Relaxed structures: AgTeS2

Biaxial strain was applied to AgTeS2 in the (010) plane. Positive strain is tensile. Indices refer to the conventional cell of the ordered crystal (Pmn21). The atoms and the rest of the lattice relaxed, so that the only stress is the imposed one.

AgTeS2 (Pmn21), unstable to distortion according to a learned potential, relaxed in PBEsol:
{"group": "Pmn2_1", "cell": {"a": 3.584, "b": 7.413, "c": 6.95}, "sites": [["Ag", "2a", 0, 0.1737, 0.9946], ["S", "2a", 0, 0.4491, 0.8046], ["S", "2a", 0, 0.9262, 0.729], ["Te", "2a", 0, 0.7134, 0.992]]}

AgTeS2 (Pmn21), unstable to distortion according to a learned potential, relaxed in HSE06:
{"group": "Pmn2_1", "cell": {"a": 3.637, "b": 7.513, "c": 7.326}, "sites": [["Ag", "2a", 0, 0.1816, 0.0034], ["S", "2a", 0, 0.4519, 0.806], ["S", "2a", 0, 0.9256, 0.7381], ["Te", "2a", 0, 0.7115, 0.9727]]}

AgTeS2 (Pmn21), -1% biaxial strain in the (010) plane, relaxed in r2SCAN:
{"group": "Pmn2_1", "cell": {"a": 3.616, "b": 7.52, "c": 7.224}, "sites": [["Ag", "2a", 0, 0.182, 0.001], ["S", "2a", 0, 0.4535, 0.8085], ["S", "2a", 0, 0.9283, 0.7336], ["Te", "2a", 0, 0.7156, 0.9771]]}

AgTeS2 (Pmn21), -1% biaxial strain in the (010) plane, relaxed in PBEsol:
{"group": "Pmn2_1", "cell": {"a": 3.549, "b": 7.448, "c": 6.88}, "sites": [["Ag", "2a", 0, 0.1766, 0.992], ["S", "2a", 0, 0.4522, 0.8036], ["S", "2a", 0, 0.9263, 0.7294], ["Te", "2a", 0, 0.7145, 0.9952]]}

AgTeS2 (Pmn21), -1% biaxial strain in the (010) plane, relaxed in HSE06:
{"group": "Pmn2_1", "cell": {"a": 3.601, "b": 7.543, "c": 7.257}, "sites": [["Ag", "2a", 0, 0.1834, 0.0006], ["S", "2a", 0, 0.4548, 0.8054], ["S", "2a", 0, 0.9259, 0.7388], ["Te", "2a", 0, 0.7125, 0.9754]]}

AgTeS2 (Pmn21), +1% biaxial strain in the (010) plane, relaxed in r2SCAN:
{"group": "Pmn2_1", "cell": {"a": 3.689, "b": 7.445, "c": 7.37}, "sites": [["Ag", "2a", 0, 0.1791, 0.0076], ["S", "2a", 0, 0.4475, 0.8094], ["S", "2a", 0, 0.9283, 0.732], ["Te", "2a", 0, 0.714, 0.9712]]}

AgTeS2 (Pmn21), +1% biaxial strain in the (010) plane, relaxed in PBEsol:
{"group": "Pmn2_1", "cell": {"a": 3.62, "b": 7.378, "c": 7.019}, "sites": [["Ag", "2a", 0, 0.1708, 0.9972], ["S", "2a", 0, 0.4459, 0.8056], ["S", "2a", 0, 0.926, 0.7285], ["Te", "2a", 0, 0.7123, 0.9889]]}

AgTeS2 (Pmn21), +1% biaxial strain in the (010) plane, relaxed in HSE06:
{"group": "Pmn2_1", "cell": {"a": 3.673, "b": 7.481, "c": 7.404}, "sites": [["Ag", "2a", 0, 0.1808, 0.0071], ["S", "2a", 0, 0.4488, 0.8064], ["S", "2a", 0, 0.9253, 0.7371], ["Te", "2a", 0, 0.7105, 0.9696]]}

AgTeS2 (Pmn21), +2% biaxial strain in the (010) plane, relaxed in r2SCAN:
{"group": "Pmn2_1", "cell": {"a": 3.725, "b": 7.407, "c": 7.443}, "sites": [["Ag", "2a", 0, 0.1784, 0.0114], ["S", "2a", 0, 0.4443, 0.8097], ["S", "2a", 0, 0.9281, 0.7308], ["Te", "2a", 0, 0.7133, 0.9682]]}

AgTeS2 (Pmn21), +2% biaxial strain in the (010) plane, relaxed in PBEsol:
{"group": "Pmn2_1", "cell": {"a": 3.656, "b": 7.345, "c": 7.088}, "sites": [["Ag", "2a", 0, 0.1682, 0], ["S", "2a", 0, 0.4427, 0.8065], ["S", "2a", 0, 0.9261, 0.7281], ["Te", "2a", 0, 0.7113, 0.9857]]}

AgTeS2 (Pmn21), +2% biaxial strain in the (010) plane, relaxed in HSE06:
{"group": "Pmn2_1", "cell": {"a": 3.71, "b": 7.449, "c": 7.477}, "sites": [["Ag", "2a", 0, 0.1803, 0.0107], ["S", "2a", 0, 0.4457, 0.8068], ["S", "2a", 0, 0.9249, 0.7362], ["Te", "2a", 0, 0.7095, 0.9665]]}

AgTeS2 (Pmn21), +2% biaxial strain in the (010) plane, other dimensions held, relaxed in r2SCAN:
{"group": "Pmn2_1", "cell": {"a": 3.725, "b": 7.484, "c": 7.443}, "sites": [["Ag", "2a", 0, 0.1774, 0.0094], ["S", "2a", 0, 0.4447, 0.811], ["S", "2a", 0, 0.9259, 0.7317], ["Te", "2a", 0, 0.7118, 0.9681]]}

AgTeS2 (Pmn21), +2% biaxial strain in the (010) plane, other dimensions held, relaxed in PBEsol:
{"group": "Pmn2_1", "cell": {"a": 3.656, "b": 7.413, "c": 7.088}, "sites": [["Ag", "2a", 0, 0.1664, 0.9981], ["S", "2a", 0, 0.4419, 0.8079], ["S", "2a", 0, 0.924, 0.729], ["Te", "2a", 0, 0.7095, 0.9852]]}

AgTeS2 (Pmn21), +2% biaxial strain in the (010) plane, other dimensions held, relaxed in HSE06:
{"group": "Pmn2_1", "cell": {"a": 3.71, "b": 7.512, "c": 7.477}, "sites": [["Ag", "2a", 0, 0.1795, 0.009], ["S", "2a", 0, 0.4462, 0.8076], ["S", "2a", 0, 0.9231, 0.737], ["Te", "2a", 0, 0.7084, 0.9666]]}
